Relaxed structures: Sr5Ca2

In Sr5Ca2, one Ca atom in 8 was replaced by Ba, La or Hf. All runs used one cell of 28 atoms, in which the atoms and the lattice relaxed.

Sr5Ca2 (C2/m), relaxed in HSE06:
{"group": "C2/m", "cell": {"a": 13.305, "b": 5.938, "c": 9.545, "beta": 99.07}, "sites": [["Ca", "4i", 0.0721, 0.5, 0.7102], ["Sr", "2a", 0, 0, 0], ["Sr", "4i", 0.1402, 0, 0.4287], ["Sr", "4i", 0.2143, 0.5, 0.143]]}

Ba substituting for Ca in Sr5Ca2 (C2/m), 1 in 8, relaxed in r2SCAN:
28
Lattice="1.3997 5.9447 -9.415 1.3997 -5.9447 -9.415 -13.3533 0 0.0562" pbc="T T T"
Sr -10.519 0 -18.763
Sr -1.14 0 -17.464
Ba -5.227 0 -16.073
Sr -9.356 0 -14.743
Sr 0.082 0 -13.454
Sr -6.579 -3.035 -13.399
Sr -6.579 3.035 -13.399
Ca -10.616 -2.964 -12.113
Ca -3.872 0 -12.057
Ca -10.616 2.964 -12.113
Sr -7.941 0 -10.772
Sr -1.235 -2.985 -10.731
Sr -1.235 2.985 -10.731
Sr 1.376 0 -9.452
Sr -5.247 -2.91 -9.412
Sr -5.247 2.91 -9.412
Sr -9.337 -2.903 -8.065
Sr -9.337 2.903 -8.065
Sr -2.576 0 -8.032
Ca 0.035 -2.962 -6.678
Ca -6.644 0 -6.66
Ca 0.035 2.962 -6.678
Sr -10.715 0 -5.353
Sr -3.963 -2.89 -5.313
Sr -3.963 2.89 -5.313
Sr -1.243 0 -3.996
Ca -5.316 0 -2.652
Sr -9.381 0 -1.356

Ba substituting for Ca in Sr5Ca2 (C2/m), 1 in 8, relaxed in PBEsol:
28
Lattice="1.3325 5.8074 -9.1239 1.3325 -5.8074 -9.1239 -12.9807 0 0.0146" pbc="T T T"
Sr -10.293 0 -18.228
Sr -1.174 0 -16.935
Ba -5.132 0 -15.604
Sr -9.122 0 -14.321
Sr -6.439 -2.955 -13.015
Sr 0.047 0 -13.037
Sr -6.439 2.955 -13.015
Ca -10.355 -2.9 -11.769
Ca -10.355 2.9 -11.769
Ca -3.812 0 -11.706
Sr -7.75 0 -10.46
Sr -1.232 -2.911 -10.408
Sr -1.232 2.911 -10.408
Sr 1.319 0 -9.15
Sr -5.131 -2.856 -9.137
Sr -5.131 2.856 -9.137
Sr -9.094 -2.85 -7.841
Sr -2.536 0 -7.798
Sr -9.094 2.85 -7.841
Ca 0.017 -2.895 -6.478
Ca -6.475 0 -6.48
Ca 0.017 2.895 -6.478
Sr -3.871 -2.841 -5.169
Sr -10.422 0 -5.216
Sr -3.871 2.841 -5.169
Sr -1.237 0 -3.885
Ca -5.175 0 -2.595
Sr -9.111 0 -1.338

Ba substituting for Ca in Sr5Ca2 (C2/m), 1 in 8, relaxed in HSE06:
28
Lattice="1.4168 5.9686 -9.4609 1.4168 -5.9686 -9.4609 -13.4048 0 0.073" pbc="T T T"
Sr -10.54 0 -18.839
Sr -1.124 0 -17.546
Ba -5.225 0 -16.142
Sr -9.368 0 -14.802
Sr -6.587 -3.045 -13.453
Sr 0.099 0 -13.514
Sr -6.587 3.045 -13.453
Ca -10.641 -2.977 -12.155
Ca -10.641 2.977 -12.155
Ca -3.873 0 -12.11
Sr -1.228 -2.996 -10.781
Sr -7.96 0 -10.806
Sr -1.228 2.996 -10.781
Sr 1.396 0 -9.494
Sr -5.257 -2.926 -9.447
Sr -5.257 2.926 -9.447
Sr -9.36 -2.921 -8.088
Sr -2.575 0 -8.07
Sr -9.36 2.921 -8.088
Ca 0.041 -2.975 -6.711
Ca -6.666 0 -6.685
Ca 0.041 2.975 -6.711
Sr -10.747 0 -5.366
Sr -3.971 -2.903 -5.338
Sr -3.971 2.903 -5.338
Sr -1.245 0 -4.015
Ca -5.33 0 -2.661
Sr -9.415 0 -1.349

La substituting for Ca in Sr5Ca2 (C2/m), 1 in 8, relaxed in r2SCAN:
28
Lattice="1.3748 5.9176 -9.3247 1.3748 -5.9176 -9.3247 -13.2771 0 0.0317" pbc="T T T"
Sr -10.525 0 -18.611
Sr -1.26 0 -17.311
La -5.225 0 -15.926
Sr -9.229 0 -14.615
Sr -6.528 -2.944 -13.317
Sr 0.099 0 -13.33
Sr -6.528 2.944 -13.317
Ca -10.562 -2.956 -11.999
Ca -3.923 0 -12.034
Ca -10.562 2.956 -11.999
Sr -1.271 -2.963 -10.655
Sr -1.271 2.963 -10.655
Sr -7.914 0 -10.629
Sr -5.274 -2.973 -9.292
Sr 1.371 0 -9.317
Sr -5.274 2.973 -9.292
Sr -9.243 -2.973 -7.955
Sr -2.619 0 -7.99
Sr -9.243 2.973 -7.955
Ca 0.026 -2.959 -6.618
Ca -6.614 0 -6.6
Ca 0.026 2.959 -6.618
Sr -3.999 -2.968 -5.32
Sr -10.627 0 -5.29
Sr -3.999 2.968 -5.32
Sr -1.27 0 -4.005
Ca -5.287 0 -2.698
Sr -9.284 0 -1.305

La substituting for Ca in Sr5Ca2 (C2/m), 1 in 8, relaxed in PBEsol:
28
Lattice="1.3197 5.7688 -9.0552 1.3197 -5.7688 -9.0552 -12.9103 0 0.0065" pbc="T T T"
Sr 2.63 0 -18.107
Sr -1.27 0 -16.816
La -5.112 0 -15.489
Sr -8.984 0 -14.215
Sr -6.375 -2.865 -12.951
Sr -6.375 2.865 -12.951
Sr 0.081 0 -12.942
Ca -10.288 -2.886 -11.667
Ca -3.847 0 -11.704
Ca -10.288 2.886 -11.667
Sr -1.257 -2.883 -10.353
Sr -1.257 2.883 -10.353
Sr -7.718 0 -10.333
Sr -5.148 -2.904 -9.034
Sr 1.318 0 -9.039
Sr -5.148 2.904 -9.034
Sr -2.568 0 -7.765
Sr -8.999 -2.907 -7.741
Sr -8.999 2.907 -7.741
Ca 0.015 -2.888 -6.432
Ca -6.441 0 -6.428
Ca 0.015 2.888 -6.432
Sr -3.898 -2.904 -5.178
Sr -10.333 0 -5.156
Sr -3.898 2.904 -5.178
Sr -1.25 0 -3.896
Ca -5.145 0 -2.632
Sr -9.022 0 -1.279

La substituting for Ca in Sr5Ca2 (C2/m), 1 in 8, relaxed in HSE06:
28
Lattice="1.3909 5.9397 -9.3707 1.3909 -5.9397 -9.3707 -13.3244 0 0.0479" pbc="T T T"
Sr -10.542 0 -18.686
Sr -1.248 0 -17.389
La -5.222 0 -15.999
Sr -9.235 0 -14.676
Sr -6.535 -2.953 -13.375
Sr 0.114 0 -13.39
Sr -6.535 2.953 -13.375
Ca -3.922 0 -12.095
Ca -10.586 -2.967 -12.042
Ca -10.586 2.967 -12.042
Sr -1.264 -2.973 -10.703
Sr -7.93 0 -10.669
Sr -1.264 2.973 -10.703
Sr 1.389 0 -9.363
Sr -5.284 -2.987 -9.325
Sr -5.284 2.987 -9.325
Sr -9.262 -2.988 -7.979
Sr -2.617 0 -8.028
Sr -9.262 2.988 -7.979
Ca 0.032 -2.971 -6.65
Ca -6.632 0 -6.625
Ca 0.032 2.971 -6.65
Sr -4.007 -2.979 -5.344
Sr -10.657 0 -5.302
Sr -4.007 2.979 -5.344
Sr -1.274 0 -4.021
Ca -5.302 0 -2.705
Sr -9.316 0 -1.294

Hf substituting for Ca in Sr5Ca2 (C2/m), 1 in 8, relaxed in r2SCAN:
28
Lattice="1.3978 5.8402 -9.2896 1.3978 -5.8402 -9.2896 -13.1315 0 0.0858" pbc="T T T"
Sr -1.286 0 -17.237
Hf -5.098 0 -15.832
Sr -8.948 0 -14.499
Sr -6.353 -2.804 -13.268
Sr 0.224 0 -13.264
Sr -6.353 2.804 -13.268
Ca -3.894 0 -12.076
Ca -10.358 -2.93 -11.868
Ca -10.358 2.93 -11.868
Sr -1.261 -2.901 -10.642
Sr -1.261 2.901 -10.642
Sr -7.777 0 -10.46
Sr -5.23 -3.04 -9.182
Sr -5.23 3.04 -9.182
Sr -11.698 0 -9.138
Sr -2.619 0 -7.975
Sr -9.009 -3.086 -7.805
Sr -9.009 3.086 -7.805
Ca 0.055 -2.936 -6.595
Ca 0.055 2.936 -6.595
Ca -6.512 0 -6.532
Sr -4.027 -3.081 -5.355
Sr -4.027 3.081 -5.355
Sr -10.439 0 -5.194
Sr -1.286 0 -4.04
Ca -5.22 0 -2.739
Sr -9.123 0 -1.196
Sr -0.058 0 -0.008

Hf substituting for Ca in Sr5Ca2 (C2/m), 1 in 8, relaxed in PBEsol:
28
Lattice="1.3344 5.7045 -9.0062 1.3344 -5.7045 -9.0062 -12.7766 0 0.047" pbc="T T T"
Sr -1.313 0 -16.719
Hf -5.004 0 -15.379
Sr -8.729 0 -14.095
Sr -6.223 -2.744 -12.888
Sr 0.179 0 -12.866
Sr -6.223 2.744 -12.888
Ca -3.826 0 -11.735
Ca -10.109 -2.861 -11.535
Ca -10.109 2.861 -11.535
Sr -1.255 -2.836 -10.324
Sr -1.255 2.836 -10.324
Sr -7.597 0 -10.169
Sr -5.115 -2.959 -8.921
Sr -11.42 0 -8.894
Sr -5.115 2.959 -8.921
Sr -2.573 0 -7.74
Sr -8.797 -2.997 -7.6
Sr -8.797 2.997 -7.6
Ca 0.038 -2.87 -6.398
Ca -6.352 0 -6.358
Ca 0.038 2.87 -6.398
Sr -3.922 -2.998 -5.201
Sr -3.922 2.998 -5.201
Sr -10.162 0 -5.064
Sr -1.255 0 -3.918
Ca -5.089 0 -2.663
Sr -8.878 0 -1.17
Sr -0.057 0 -0.004

Hf substituting for Ca in Sr5Ca2 (C2/m), 1 in 8, relaxed in HSE06:
28
Lattice="1.3995 5.8599 -9.3247 1.3995 -5.8599 -9.3247 -13.1983 0 0.0785" pbc="T T T"
Sr -1.298 0 -17.298
Hf -5.133 0 -15.898
Sr -9.002 0 -14.567
Sr -6.394 -2.813 -13.327
Sr 0.208 0 -13.313
Sr -6.394 2.813 -13.327
Ca -3.914 0 -12.129
Ca -10.421 -2.936 -11.923
Ca -10.421 2.936 -11.923
Sr -1.274 -2.914 -10.678
Sr -1.274 2.914 -10.678
Sr -7.82 0 -10.516
Sr -5.262 -3.053 -9.214
Sr -11.766 0 -9.189
Sr -5.262 3.053 -9.214
Sr -2.63 0 -8.007
Sr -9.057 -3.092 -7.844
Sr -9.057 3.092 -7.844
Ca 0.049 -2.943 -6.62
Ca -6.549 0 -6.562
Ca 0.049 2.943 -6.62
Sr -4.048 -3.085 -5.376
Sr -4.048 3.085 -5.376
Sr -10.501 0 -5.223
Sr -1.295 0 -4.046
Ca -5.249 0 -2.746
Sr -9.177 0 -1.205
Sr -0.052 0 -0.006
